Relaxed structures: InAlPAs

Films of InAlPAs with (010) faces were cut to different thicknesses. Each has the bulk's composition, and bare surfaces. Indices refer to the conventional cell of the ordered crystal (Cc). On the tetragonal axes of the simpler crystal in which P and As aren't told apart, (010) is of the type {110}. The in-plane lattice was held at the bulk's, and all atoms relaxed.

The (010) surface of InAlPAs (Cc), 4.1 Å film, relaxed in PBEsol (VASP):
8
Lattice="7.0731 0.0009 0 -2.3229 6.6411 0 0 0 15.2458" pbc="T T F"
As 4.401 0.762 6.179
P -0.467 3.959 6.551
Al 6.301 1.776 7.336
In 1.614 5.127 7.358
In 2.776 1.806 7.887
Al 5.139 5.096 7.91
P 0.694 0.638 8.694
As 3.24 4.083 9.066

The (010) surface of InAlPAs (Cc), 8.2 Å film, relaxed in PBEsol (VASP):
16
Lattice="7.0731 0.0009 0 -2.3229 6.6411 0 0 0 19.3263" pbc="T T F"
As 4.184 0.952 6.254
P -0.649 4.057 6.459
In 1.556 5.132 7.051
Al 6.27 1.833 7.152
Al -1.603 4.911 8.435
P 0.65 0.66 8.567
In 3.062 1.543 8.579
As 3.156 4.158 8.847
As -0.38 4.157 10.479
In -0.475 1.542 10.748
P 4.186 0.66 10.759
Al 1.933 4.912 10.891
Al 2.734 1.833 12.174
In 5.093 5.132 12.276
P 2.888 4.058 12.867
As 0.647 0.952 13.072

The (010) surface of InAlPAs (Cc), 12.2 Å film, relaxed in PBEsol (VASP):
24
Lattice="7.0731 0.0009 0 -2.3229 6.6411 0 0 0 23.4069" pbc="T T F"
As 4.144 0.976 6.227
P -0.693 4.095 6.501
In 1.524 5.165 7.034
Al 6.226 1.855 7.13
P 0.617 0.689 8.537
Al -1.636 4.944 8.488
In 3.026 1.559 8.565
As 3.13 4.164 8.813
As -0.44 4.202 10.54
P 4.139 0.694 10.725
In -0.528 1.57 10.674
Al 1.895 4.957 10.799
Al 3.056 1.637 12.607
P 2.978 4.014 12.682
In -1.69 4.891 12.733
As 0.721 0.881 12.867
As 4.291 0.844 14.593
In 1.864 4.879 14.842
Al -0.475 1.624 14.919
P -0.545 4.009 14.87
Al 5.064 5.176 16.277
In 2.685 1.844 16.373
P 0.468 0.774 16.906
As 2.982 4.297 17.18
